Relaxed structures: Al2B2N3P

In Al2B2N3P, every N atom was replaced by As or Sb. Each began in the structure of Al2B2N3P, and the atoms and the lattice relaxed within its symmetry.

Al2B2N3P (P-6m2), unstable to distortion according to a learned potential, relaxed in PBE+D3(BJ) (VASP):
{"group": "P-6m2", "cell": {"a": 3.034, "c": 12.791}, "sites": [["Al", "2g", 0, 0, 0.2744], ["B", "1c", "1/3", "2/3", 0], ["B", "1d", "1/3", "2/3", 0.5], ["N", "1f", "2/3", "1/3", 0.5], ["N", "2h", "1/3", "2/3", 0.2727], ["P", "1e", "2/3", "1/3", 0]]}

Al2B2N3P (P-6m2), unstable to distortion according to a learned potential, relaxed in LDA (GPAW):
{"group": "P-6m2", "cell": {"a": 3.019, "c": 12.652}, "sites": [["Al", "2g", 0, 0, 0.2831], ["B", "1c", "1/3", "2/3", 0], ["B", "1d", "1/3", "2/3", 0.5], ["N", "1f", "2/3", "1/3", 0.5], ["N", "2h", "1/3", "2/3", 0.2811], ["P", "1e", "2/3", "1/3", 0]]}

Al2B2N3P (P-6m2), unstable to distortion according to a learned potential, relaxed in r2SCAN+D3(BJ) (VASP):
{"group": "P-6m2", "cell": {"a": 3.02, "c": 13.303}, "sites": [["Al", "2g", 0, 0, 0.2742], ["B", "1c", "1/3", "2/3", 0], ["B", "1d", "1/3", "2/3", 0.5], ["N", "1f", "2/3", "1/3", 0.5], ["N", "2h", "1/3", "2/3", 0.2733], ["P", "1e", "2/3", "1/3", 0]]}

Al2B2As3P (P-6m2), unstable to distortion according to a learned potential, relaxed in LDA (GPAW):
{"group": "P-6m2", "cell": {"a": 3.367, "c": 13.731}, "sites": [["Al", "2g", 0, 0, 0.3134], ["As", "1f", "2/3", "1/3", 0.5], ["As", "2h", "1/3", "2/3", 0.2082], ["B", "1c", "1/3", "2/3", 0], ["B", "1d", "1/3", "2/3", 0.5], ["P", "1e", "2/3", "1/3", 0]]}

Al2B2As3P (P-6m2), unstable to distortion according to a learned potential, relaxed in r2SCAN+D3(BJ) (VASP):
{"group": "P-6m2", "cell": {"a": 3.417, "c": 14.683}, "sites": [["Al", "2g", 0, 0, 0.3142], ["As", "1f", "2/3", "1/3", 0.5], ["As", "2h", "1/3", "2/3", 0.2253], ["B", "1c", "1/3", "2/3", 0], ["B", "1d", "1/3", "2/3", 0.5], ["P", "1e", "2/3", "1/3", 0]]}

Al2B2Sb3P (P-6m2), unstable to distortion according to a learned potential, relaxed in LDA (GPAW):
{"group": "P-6m2", "cell": {"a": 3.459, "c": 15.312}, "sites": [["Al", "2g", 0, 0, 0.3223], ["B", "1c", "1/3", "2/3", 0], ["B", "1d", "1/3", "2/3", 0.5], ["P", "1e", "2/3", "1/3", 0], ["Sb", "1f", "2/3", "1/3", 0.5], ["Sb", "2h", "1/3", "2/3", 0.1887]]}

Al2B2Sb3P (P-6m2), unstable to distortion according to a learned potential, relaxed in r2SCAN+D3(BJ) (VASP) (doubtful: it relaxed to a cell whose proportions differ from the given one's by over 8%):
{"group": "P-6m2", "cell": {"a": 3.457, "c": 16.849}, "sites": [["Al", "2g", 0, 0, 0.3361], ["B", "1c", "1/3", "2/3", 0], ["B", "1d", "1/3", "2/3", 0.5], ["P", "1e", "2/3", "1/3", 0], ["Sb", "1f", "2/3", "1/3", 0.5], ["Sb", "2h", "1/3", "2/3", 0.212]]}
